Magnetic moments of SrCo9P5 (P63/mmc)

The starting structure is that of BaNi9P5 (P63/mmc), with Ni replaced by Co, and Ba replaced by Sr.

VASP relaxed the atoms and the lattice in PBE, with PBE PAW potentials (P, Co, Sr_sv), a 520 eV cutoff, Gaussian smearing of 0.1 eV and 5×5×3 k-points along the computed cell's own vectors. The spins are collinear and spin–orbit coupling is left out, so no moment has an orbital part. An atom's moment is the part within a sphere round it, so the atoms' moments needn't add up to the cell's.

Computing times, on virtual CPUs of a shared Intel Xeon server
Method | k-points | Work | Runs | Total CPU time
PBE (VASP) | 5×5×3 | 1 cell of 30 atoms, relaxed | 2 | 90 min
A total includes any relaxation, mostly from another method's geometry, and further runs for band edges, spin states, other properties or references, whose cells and meshes can differ.

The PBE formation energy is against the pure elements, each relaxed by the same method, and has no fitted corrections. In a test on known compounds, such values lay typically 0.05 eV per atom from measured enthalpies, and over 0.18 in one case of ten. It doesn't show whether the crystal is stable against other compounds.

The crystal is hexagonal, P63/mmc (No. 194), with a = 6.679 Å, c = 9.878 Å. These and the sites are of the conventional cell, and the computed one has 30 atoms.

Element | Site | Position | Spin moment in PBE (μB)
P | 6h | 0.3301, 0.1651, 1/4 | 0.00
P | 4f | 1/3, 2/3, 0.0662 | 0.00
Co | 12k | 0.5400, 0.0800, 0.1155 | 0.00
Co | 6h | 0.2033, 0.4065, 1/4 | 0.00
Sr | 2a | 0, 0, 0 | 0.00

Net spin moment of the 30-atom cell: PBE gives 0.00 μB
Formation energy: PBE gives −0.638 eV/atom
Volume: PBE gives 12.72 Å³ per atom

In PBE the state given has no atom with a moment of 0.1 μB or more, and no gap or one of under 0.1 eV. Its spins started with sizes of 2.5 μB on Co. The crystal was relaxed from a start with parallel spins. No antiparallel start was tried, and one might keep its moments. The relaxation kept the symmetry of the atoms and their starting spins. Any distortions of under 0.02 Å were then averaged out.